Computed properties of KSbV2O8 (R-3)

KSbV2O8 was derived from KSbP2O8 (R-3) by replacing P by V.

Method
We optimised the atoms and lattice with plane-wave PBE in VASP, keeping the symmetry. We then ran PBE+U (GPAW; U = 3.25 eV on V 3d) and r2SCAN+rVV10 (VASP) on the result. For comparison we relaxed it with the machine-learned potential PET-OMat-S.

Computing times, on virtual CPUs of a shared server
Method | k-points | One run
PBE (VASP) | 6×6×6 | not given
PBE+U (GPAW) | 6×6×6 | 11 min on 4 CPUs
r2SCAN+rVV10 (VASP) | 6×6×6 | not given
PET-OMat-S | n/a | under 1 s on 1 CPU
One run is the wall time to compute the 12-atom cell from scratch, at fixed geometry with those k-points, plus any analysis of its bands, orbitals and charges, which differs between methods.

In PBE, the conduction edge lies off the points of symmetry and was only roughly located, which at times puts the electron mass 10% or more off.

Properties
Property | Method and value
Band gap (eV) | PBE gives 2.65, PBE+U gives 2.87, r2SCAN+rVV10 gives 3.01
Formation energy (eV/atom) | PBE gives −2.079
Volume per atom (Å³) | PBE gives 16.26, PET-OMat-S gives 16.82
Bulk modulus (GPa) | PET-OMat-S gives 19
Harmonic-mean electron mass (m_e) | PBE gives 2.994
Highest TO phonon at Γ (cm⁻¹) | PBE gives 1002, PET-OMat-S gives 995

In PBE the gap is nearly direct; the valence edge is mainly O p; the conduction edge is mainly V d.

Stability
At 0 K, PBE finds no imaginary vibration at the zone centre, though PET-OMat-S finds a vibration that is very soft or unstable.

Structure
{"space_group": "R-3 (No. 148, hexagonal axes)", "abc_angstrom": [5.257, 5.257, 24.461], "angles": [90, 90, 120], "sites": [["O", "6c", 0, 0, 0.1966], ["O", "18f", 0.3247, 0.2831, 0.0483], ["V", "6c", 0, 0, 0.2635], ["K", "3b", 0, 0, 0.5], ["Sb", "3a", 0, 0, 0]]}

Sb has 6 O at 2.00 Å.